Relaxed structures: Na3Ca3AlSb4

One point defect at a time was put into Na3Ca3AlSb4: Na vacancy; H interstitial. The perfect cell has 44 atoms. Its lattice was held, and the atoms relaxed.

Na3Ca3AlSb4 (P63mc), relaxed in r2SCAN (our DFT code):
{"group": "P6_3mc", "cell": {"a": 10.025, "c": 7.612}, "sites": [["Al", "2b", "1/3", "2/3", 0.3063], ["Ca", "6c", 0.0431, 0.5215, 0.6811], ["Na", "6c", 0.1416, 0.2832, 0.004], ["Sb", "2b", "1/3", "2/3", 0.9486], ["Sb", "6c", 0.1878, 0.3756, 0.412]]}

Na3Ca3AlSb4 (P63mc), relaxed in PBEsol (our DFT code):
{"group": "P6_3mc", "cell": {"a": 9.987, "c": 7.478}, "sites": [["Al", "2b", "1/3", "2/3", 0.6897], ["Ca", "6c", 0.0408, 0.5204, 0.3185], ["Na", "6c", 0.1424, 0.2848, 0.001], ["Sb", "2b", "1/3", "2/3", 0.052], ["Sb", "6c", 0.1877, 0.3753, 0.5844]]}

Na3Ca3AlSb4 (P63mc), relaxed in SOGGA (VASP):
{"group": "P6_3mc", "cell": {"a": 9.996, "c": 7.431}, "sites": [["Al", "2b", "1/3", "2/3", 0.6852], ["Ca", "6c", 0.0386, 0.5193, 0.3186], ["Na", "6c", 0.1432, 0.2865, 0.0047], ["Sb", "2b", "1/3", "2/3", 0.0507], ["Sb", "6c", 0.1873, 0.3746, 0.5827]]}

A neutral Na vacancy in Na3Ca3AlSb4 (P63mc), 44-atom cell, spin-polarized, relaxed in r2SCAN (our DFT code):
43
Lattice="10.0249 0 0 -5.0125 8.6818 0 0 0 15.2244" pbc="T T T"
Sb 0.065 5.75 0.342
Sb 7.144 1.663 0.591
Sb 2.784 1.555 0.696
Sb 5.058 5.493 0.696
Al 4.95 2.93 1.362
Ca 2.218 4.508 2.404
Ca -2.225 4.607 2.369
Ca -0.09 8.306 2.369
Na 7.846 1.258 3.679
Na 2.099 1.219 3.784
Na 5.006 6.254 3.784
Sb 4.992 2.906 4.17
Sb -0.027 3.263 4.454
Sb -2.2 7.058 4.537
Sb 2.173 7.074 4.454
Al 0.001 5.787 5.245
Ca 5.022 0.371 6.212
Ca 7.202 4.147 6.212
Ca 2.812 4.164 6.227
Na 0.008 2.446 7.593
Na 2.899 7.452 7.593
Na -2.815 7.413 7.697
Sb 0.048 5.76 7.999
Sb 2.838 1.625 8.278
Sb 7.211 1.625 8.31
Sb 5.024 5.411 8.278
Al 5.019 2.89 9.084
Ca -2.16 4.478 10.04
Ca 0.054 8.314 10.04
Ca 2.231 4.5 10.062
Na 2.147 1.21 11.425
Na 5.038 6.217 11.425
Na 7.815 1.276 11.611
Sb 5.011 2.895 11.848
Sb -2.146 7.027 11.987
Sb 0.025 3.236 12.072
Sb 2.222 7.042 12.072
Al 0.033 5.769 12.807
Ca 4.85 0.243 13.898
Ca 2.821 4.159 13.919
Ca 7.227 4.36 13.898
Na -0.014 2.397 15.192
Na 2.929 7.495 15.192

A neutral Na vacancy in Na3Ca3AlSb4 (P63mc), 44-atom cell, spin-polarized, relaxed in PBEsol (our DFT code):
43
Lattice="9.9873 0 0 -4.9937 8.6493 0 0 0 14.9566" pbc="T T T"
Na -0.018 2.421 0.026
Na 2.888 7.454 0.026
Sb 0.056 5.734 0.342
Sb 7.108 1.662 0.528
Sb 2.767 1.533 0.651
Sb 5.05 5.487 0.651
Al 4.921 2.925 1.292
Ca -2.24 4.59 2.328
Ca -0.102 8.294 2.328
Ca 2.224 4.482 2.357
Na 7.804 1.261 3.623
Na 2.101 1.222 3.756
Na 4.986 6.219 3.756
Sb 4.974 2.894 4.087
Sb -0.031 3.251 4.342
Sb 2.163 7.05 4.342
Sb -2.197 7.035 4.456
Al 0.002 5.765 5.127
Ca 5.004 0.354 6.098
Ca 7.189 4.138 6.098
Ca 2.787 4.157 6.111
Na 0.009 2.446 7.491
Na 2.88 7.418 7.491
Na -2.779 7.37 7.642
Sb 0.056 5.734 7.869
Sb 2.828 1.618 8.104
Sb 7.186 1.617 8.145
Sb 5.006 5.391 8.104
Al 4.999 2.88 8.899
Ca -2.168 4.436 9.857
Ca 2.243 4.471 9.879
Ca 0.068 8.309 9.857
Na 2.157 1.213 11.272
Na 5.021 6.175 11.272
Na 7.775 1.277 11.503
Sb 4.996 2.882 11.652
Sb -2.135 6.999 11.728
Sb 0.029 3.221 11.835
Sb 2.219 7.014 11.835
Al 0.034 5.746 12.547
Ca 4.836 0.214 13.642
Ca 7.226 4.354 13.642
Ca 2.798 4.151 13.669

A neutral Na vacancy in Na3Ca3AlSb4 (P63mc), 44-atom cell, spin-polarized, relaxed in SOGGA (VASP):
43
Lattice="9.9963 0 0 -4.9981 8.657 0 0 0 14.8625" pbc="T T T"
Na -0.022 2.451 0.062
Na 2.865 7.451 0.062
Sb 0.047 5.744 0.333
Sb 7.112 1.665 0.494
Sb 2.759 1.529 0.634
Sb 5.053 5.503 0.634
Al 4.921 2.93 1.25
Ca 2.237 4.48 2.337
Ca -2.259 4.592 2.315
Ca -0.108 8.317 2.315
Na 7.804 1.266 3.6
Na 2.117 1.231 3.762
Na 4.991 6.208 3.762
Sb 4.982 2.895 4.048
Sb -0.03 3.249 4.298
Sb 2.169 7.059 4.298
Sb -2.204 7.044 4.432
Al 0.003 5.77 5.072
Ca 5.015 0.339 6.058
Ca 7.212 4.145 6.058
Ca 2.779 4.167 6.067
Na 0.012 2.457 7.462
Na 2.877 7.418 7.462
Na -2.758 7.364 7.643
Sb 0.062 5.736 7.816
Sb 2.828 1.615 8.039
Sb 5.013 5.4 8.039
Sb 7.2 1.614 8.09
Al 5.004 2.882 8.817
Ca -2.182 4.419 9.794
Ca 2.26 4.466 9.813
Ca 0.08 8.337 9.794
Na 2.171 1.221 11.22
Na 5.026 6.167 11.22
Na 7.769 1.286 11.517
Sb 5 2.884 11.575
Sb -2.14 7.007 11.623
Sb 0.031 3.218 11.752
Sb 2.227 7.021 11.752
Al 0.034 5.752 12.439
Ca 4.834 0.195 13.551
Ca 2.786 4.163 13.576
Ca 7.246 4.373 13.551

A neutral H interstitial in Na3Ca3AlSb4 (P63mc), 44-atom cell, spin-polarized, relaxed in r2SCAN (our DFT code):
{"group": "P3m1", "cell": {"a": 10.025, "c": 15.224}, "sites": [["Al", "1b", "1/3", "2/3", 0.3448], ["Al", "1b", "1/3", "2/3", 0.8463], ["Al", "1c", "2/3", "1/3", 0.0899], ["Al", "1c", "2/3", "1/3", 0.595], ["Ca", "3d", 0.0339, 0.517, 0.1623], ["Ca", "3d", 0.0411, 0.5206, 0.6592], ["Ca", "3d", 0.5185, 0.037, 0.9097], ["Ca", "3d", 0.5225, 0.045, 0.4055], ["H", "1a", 0, 0, 0.1664], ["Na", "3d", 0.1373, 0.2745, 0.0102], ["Na", "3d", 0.1422, 0.2844, 0.498], ["Na", "3d", 0.2273, 0.1137, 0.2256], ["Na", "3d", 0.2859, 0.1429, 0.7521], ["Sb", "1b", "1/3", "2/3", 0.028], ["Sb", "1b", "1/3", "2/3", 0.5267], ["Sb", "1c", "2/3", "1/3", 0.2705], ["Sb", "1c", "2/3", "1/3", 0.7759], ["Sb", "3d", 0.1876, 0.3753, 0.7955], ["Sb", "3d", 0.1882, 0.3765, 0.2955], ["Sb", "3d", 0.3754, 0.1877, 0.5447], ["Sb", "3d", 0.3796, 0.1898, 0.0381]]}

A neutral H interstitial in Na3Ca3AlSb4 (P63mc), 44-atom cell, spin-polarized, relaxed in PBEsol (our DFT code):
{"group": "P3m1", "cell": {"a": 9.987, "c": 14.957}, "sites": [["Al", "1b", "1/3", "2/3", 0.3422], ["Al", "1b", "1/3", "2/3", 0.844], ["Al", "1c", "2/3", "1/3", 0.0878], ["Al", "1c", "2/3", "1/3", 0.5943], ["Ca", "3d", 0.0316, 0.5158, 0.1616], ["Ca", "3d", 0.039, 0.5195, 0.659], ["Ca", "3d", 0.516, 0.032, 0.9095], ["Ca", "3d", 0.5218, 0.0435, 0.4055], ["H", "1a", 0, 0, 0.1587], ["Na", "3d", 0.1363, 0.2727, 0.0173], ["Na", "3d", 0.1429, 0.2857, 0.5006], ["Na", "3d", 0.2295, 0.1148, 0.2257], ["Na", "3d", 0.2884, 0.1442, 0.7561], ["Sb", "1b", "1/3", "2/3", 0.0285], ["Sb", "1b", "1/3", "2/3", 0.5263], ["Sb", "1c", "2/3", "1/3", 0.2705], ["Sb", "1c", "2/3", "1/3", 0.7775], ["Sb", "3d", 0.1875, 0.375, 0.7938], ["Sb", "3d", 0.1879, 0.3758, 0.2935], ["Sb", "3d", 0.3754, 0.1877, 0.5436], ["Sb", "3d", 0.3801, 0.19, 0.0349]]}

A neutral H interstitial in Na3Ca3AlSb4 (P63mc), 44-atom cell, spin-polarized, relaxed in SOGGA (VASP):
{"group": "P3m1", "cell": {"a": 9.996, "c": 14.863}, "sites": [["Al", "1b", "1/3", "2/3", 0.34], ["Al", "1b", "1/3", "2/3", 0.8414], ["Al", "1c", "2/3", "1/3", 0.0857], ["Al", "1c", "2/3", "1/3", 0.5933], ["Ca", "3d", 0.0297, 0.5149, 0.1609], ["Ca", "3d", 0.0373, 0.5186, 0.6588], ["Ca", "3d", 0.5141, 0.0282, 0.9094], ["Ca", "3d", 0.5213, 0.0426, 0.4055], ["H", "1a", 0, 0, 0.1544], ["Na", "3d", 0.1356, 0.2713, 0.023], ["Na", "3d", 0.1436, 0.2872, 0.5021], ["Na", "3d", 0.2316, 0.1158, 0.2262], ["Na", "3d", 0.2907, 0.1454, 0.7586], ["Sb", "1b", "1/3", "2/3", 0.0278], ["Sb", "1b", "1/3", "2/3", 0.5252], ["Sb", "1c", "2/3", "1/3", 0.2698], ["Sb", "1c", "2/3", "1/3", 0.7779], ["Sb", "3d", 0.1871, 0.3742, 0.7929], ["Sb", "3d", 0.1875, 0.3751, 0.2922], ["Sb", "3d", 0.3748, 0.1874, 0.5431], ["Sb", "3d", 0.3798, 0.1899, 0.0331]]}
